Orthorhombic Y2Mn4Sn3Si from first principles

Y2Mn4Sn3Si was modelled from YMn2Si2 (I4/mmm) by replacing 75% of the Si by Sn in an ordered pattern.

The DFT code relaxed the cell in r2SCAN, with the DFT code's soft PAW datasets, plane waves to 500 eV, Gaussian smearing of 0.1 eV. A copy was also relaxed with PBEsol.

Computing times, on virtual CPUs of a shared AMD EPYC server
Method | k-points | One run
r2SCAN | 6×7×7 | 3.8 min on 2 CPUs
PBEsol | 6×7×7 | 3.7 min on 1 CPU
PBEsol+DMFT (w2dynamics) | 6×6×6 | not given
One run is the wall time to compute the 10-atom cell from scratch, at fixed geometry with those k-points, plus any analysis of its bands, orbitals and charges, which differs between methods. DMFT's k-points and times are for primitive cells, which can have fewer atoms, and one run covers its bands and all the iterations of its loop.

r2SCAN tends to overstate a metal's moments. The formation energy's elemental references include antiferromagnetic fcc Mn. Bulk Y2Mn4Sn3Si was computed with parallel spins. At its relaxed geometry under PBEsol, the lower of two antiparallel starts ends about 20 meV per magnetic atom lower, so the moment, gap and stability given are not the ground state's. That test may not hold for r2SCAN, which finds much larger moments.

The crystal is orthorhombic (Amm2). Its primitive cell in POSCAR format:
Y2Mn4Sn3Si
1.0
-4.2828 4.2828 0
-4.2563 -4.2563 0
2.1282 2.1282 5.8137
Sn Si Mn Y
3 1 4 2
Direct
0 0.3817 0.7634
0.5 0.8922 0.7843
0 0.6214 0.2427
0.5 0.1146 0.2291
0.7297 0.4799 0.4873
0.2703 0.0073 0.4873
0.7297 0.0073 0.4873
0.2703 0.4799 0.4873
0 0.0105 0.0211
0.5 0.5051 0.0102

Formation energy (eV/atom): r2SCAN gives −0.402, PBEsol gives −0.271
Spin moment per atom (μB): r2SCAN gives 1.53, PBEsol gives 0.82
Volume per atom (Å³): r2SCAN gives 21.20, PBEsol gives 18.60
Bulk modulus (GPa): PBEsol gives 105

It has no band gap in r2SCAN, and the states at the Fermi level are mainly Mn d and Y d. The machine-learned potential SevenNet-l3i5 disagrees on the bulk modulus, giving 75 GPa. Dynamical mean-field theory (PBEsol+DMFT in w2dynamics; U = 6 eV and J = 0.76 eV on Mn d) describes the paramagnet at 600 K. Such results depend on U and J. The paramagnet is a bad metal, in which d electrons of Mn scatter too strongly to form quasiparticles, so it has no mass enhancement. It has unscreened d moments of up to 3.4 μB.

At 0 K, r2SCAN finds no imaginary vibration at the zone centre. Its r2SCAN energy of mixing from YMn2Si2 and YMn2Sn2 in the I4/mmm structure is +25 meV/atom.